Relaxed structures: HfMoCN

The amount of Sn in HfMoCN was varied, by putting it in place of one Mo atom in cells of 36 and 16 atoms. In each cell the atoms and the lattice relaxed.

Sn substituting for Mo in HfMoCN (P3m1), 11.1% Sn, relaxed in LDA (VASP):
{"group": "R3m", "cell": {"a": 8.94, "c": 17.121}, "sites": [["C", "9b", 0.0904, 0.5452, 0.6088], ["C", "9b", 0.1111, 0.2221, 0.6045], ["C", "9b", 0.1111, 0.2222, 0.2705], ["Hf", "3a", 0, 0, 0.0291], ["Hf", "3a", 0, 0, 0.3611], ["Hf", "3a", 0, 0, 0.6964], ["Hf", "18c", 0, 0.3311, 0.695], ["Mo", "3a", 0, 0, 0.194], ["Mo", "3a", 0, 0, 0.5288], ["Mo", "18c", 0.0007, 0.3395, 0.8617], ["N", "9b", 0.095, 0.5475, 0.446], ["N", "9b", 0.1098, 0.2196, 0.4497], ["N", "9b", 0.1109, 0.2217, 0.1155], ["Sn", "3a", 0, 0, 0.866]]}

Sn substituting for Mo in HfMoCN (P3m1), 25% Sn, relaxed in LDA (VASP):
{"group": "P3m1", "cell": {"a": 6.044, "c": 5.684}, "sites": [["C", "1a", 0, 0, 0.473], ["C", "3d", 0.5113, 0.0226, 0.4897], ["Hf", "1b", "1/3", "2/3", 0.7704], ["Hf", "3d", 0.3323, 0.1662, 0.7505], ["Mo", "3d", 0.3348, 0.1674, 0.2504], ["N", "1a", 0, 0, 0.0191], ["N", "3d", 0.511, 0.0221, 0.9973], ["Sn", "1b", "1/3", "2/3", 0.2734]]}
